PtPdSe3Te (P21)

This crystal was modelled from PtPdSe3S (P21; itself made from PdSe2 by substitution) by replacing S by Te.

Method
rev-vdW-DF2: plane-wave DFT (VASP), gave the structure

Computing times, on virtual CPUs of a shared server
Method | k-points | One run
rev-vdW-DF2 (VASP) | 6×6×4 | 1.8 min on 8 CPUs
One run is the wall time to compute the 12-atom cell from scratch, at fixed geometry with those k-points, plus any analysis of its bands, orbitals and charges, which differs between methods.

The density of states is a broadened average over interpolated bands, and can be 20% or more from the value at the Fermi level itself.

Properties
Property | rev-vdW-DF2
Formation energy (eV/atom) | −0.230
Volume per atom (Å³) | 22.79
Density of states within 0.4 eV of E_F (states/eV per atom) | 0.28

It has no band gap in rev-vdW-DF2, and the states at the Fermi level are mainly Pd d and Se p.

Structure
Monoclinic, P21 (No. 4), with a = 6.090 Å, b = 5.961 Å, c = 7.535 Å, β = 90.8°
Te 2a (0.631, 0.882, 0.114)
Se 2a (0.126, 0.612, 0.108), 2a (0.629, 0.392, 0.410), 2a (0.129, 0.121, 0.405)
Pd 2a (0.750, 0.003, 0.493)
Pt 2a (0.242, 0.991, 0.000)